Ca2Ni4Ag3 (Cmcm)

The starting structure is that of Ca2Ag7 (Cmcm), with the Ag on one of its sites replaced by Ni.

Method
VASP relaxed the atoms and the lattice in PBE, with PBE PAW potentials (Ca_pv, Ni_pv, Ag), a 520 eV cutoff, Gaussian smearing of 0.1 eV and 6×6×2 k-points along the computed cell's own vectors. The spins are collinear and spin–orbit coupling is left out, so no moment has an orbital part. An atom's moment is the part within a sphere round it, so the atoms' moments needn't add up to the cell's. In a test, a search of spin orders like the one below ended with antiparallel spins for three in four known antiferromagnets, and with parallel ones for seven in eight ferromagnets.

Computing times, on virtual CPUs of a shared Intel Xeon server
Method | k-points | Work | Runs | Total CPU time
PBE (VASP) | 6×6×2 | 1 cell of 18 atoms, relaxed | 5 | 6.2 h
A total includes any relaxation, mostly from another method's geometry, and further runs for band edges, spin states, other properties or references, whose cells and meshes can differ.

A machine-learned potential finds that the relaxed structure, once disturbed, distorts and gains about 57 meV per atom or more. The PBE formation energy is against the pure elements, each relaxed by the same method, and has no fitted corrections. In a test on known compounds, such values lay typically 0.05 eV per atom from measured enthalpies, and over 0.18 in one case of ten. It doesn't show whether the crystal is stable against other compounds.

Results
Property | Method and value
Net spin moment of the 18-atom cell | PBE gives 1.41 μB
Formation energy | PBE gives −0.010 eV/atom
Volume | PBE gives 17.85 Å³ per atom

In PBE the state given has parallel spins, and no gap or one of under 0.1 eV. Its spins started with sizes of 1.5 μB on Ni. The crystal was first relaxed from a start with parallel spins, and two other patterns of signs were then tried at that geometry. The first state is the one given. The nearest other had antiparallel spins that cancel, and lay 1 meV per atom of Ni above it. So small a difference leaves the true order open. The relaxation kept the symmetry of the atoms and their starting spins. Any distortions of under 0.02 Å were then averaged out.

Structure
The crystal is orthorhombic (Cmcm). Its 18-atom cell in fractional coordinates:
a, b, c = 5.455, 5.455, 12.867 Å; α, β, γ = 90°, 90°, 57.03°
Ca 0.7059 0.2941 0.0978
Ca 0.2941 0.7059 0.5978
Ca 0.7059 0.2941 0.4022
Ca 0.2941 0.7059 0.9022
Ni 0.9392 0.6474 0.0734
Ni 0.0608 0.3526 0.5734
Ni 0.3526 0.0608 0.4266
Ni 0.6474 0.9392 0.9266
Ni 0.0608 0.3526 0.9266
Ni 0.9392 0.6474 0.4266
Ni 0.6474 0.9392 0.5734
Ni 0.3526 0.0608 0.0734
Ag 0.1781 0.8219 0.25
Ag 0.8219 0.1781 0.75
Ag 0.1514 0.3416 0.25
Ag 0.8486 0.6584 0.75
Ag 0.6584 0.8486 0.25
Ag 0.3416 0.1514 0.75

Spin moments in μB, in the same order of atoms:
PBE: −0.01 −0.01 −0.01 −0.01 0.20 0.20 0.20 0.20 0.20 0.20 0.20 0.20 0.00 0.00 0.00 0.00 0.00 0.00